Relaxed structures: LiTl2InF6

A uniaxial stress strained LiTl2InF6 along [001]. Positive strain is tensile. The atoms and the rest of the lattice relaxed, so that the only stress is the imposed one.

LiTl2InF6 (Fm-3m), relaxed in PBE:
{"group": "Fm-3m", "cell": {"a": 8.576}, "sites": [["F", "24e", 0, 0, 0.2471], ["In", "4a", 0, 0, 0], ["Li", "4b", 0, 0, 0.5], ["Tl", "8c", 0.25, 0.25, 0.25]]}

LiTl2InF6 (Fm-3m), -1% uniaxial strain along [001], relaxed in PBE:
{"group": "I4/mmm", "cell": {"a": 6.092, "c": 8.49}, "sites": [["F", "4e", 0, 0, 0.2495], ["F", "8h", 0.2459, 0.2459, 0], ["In", "2a", 0, 0, 0], ["Li", "2b", 0, 0, 0.5], ["Tl", "4d", 0, 0.5, 0.25]]}

LiTl2InF6 (Fm-3m), +1% uniaxial strain along [001], relaxed in PBE:
{"group": "I4/mmm", "cell": {"a": 6.037, "c": 8.662}, "sites": [["F", "4e", 0, 0, 0.2446], ["F", "8h", 0.2482, 0.2482, 0], ["In", "2a", 0, 0, 0], ["Li", "2b", 0, 0, 0.5], ["Tl", "4d", 0, 0.5, 0.25]]}

LiTl2InF6 (Fm-3m), +2% uniaxial strain along [001], relaxed in PBE:
{"group": "I4/mmm", "cell": {"a": 6.013, "c": 8.747}, "sites": [["F", "4e", 0, 0, 0.2423], ["F", "8h", 0.2491, 0.2491, 0], ["In", "2a", 0, 0, 0], ["Li", "2b", 0, 0, 0.5], ["Tl", "4d", 0, 0.5, 0.25]]}

LiTl2InF6 (Fm-3m), +2% uniaxial strain along [001], other dimensions held, relaxed in PBE:
{"group": "I4/mmm", "cell": {"a": 6.064, "c": 8.747}, "sites": [["F", "4e", 0, 0, 0.2426], ["F", "8h", 0.2475, 0.2475, 0], ["In", "2a", 0, 0, 0], ["Li", "2b", 0, 0, 0.5], ["Tl", "4d", 0, 0.5, 0.25]]}
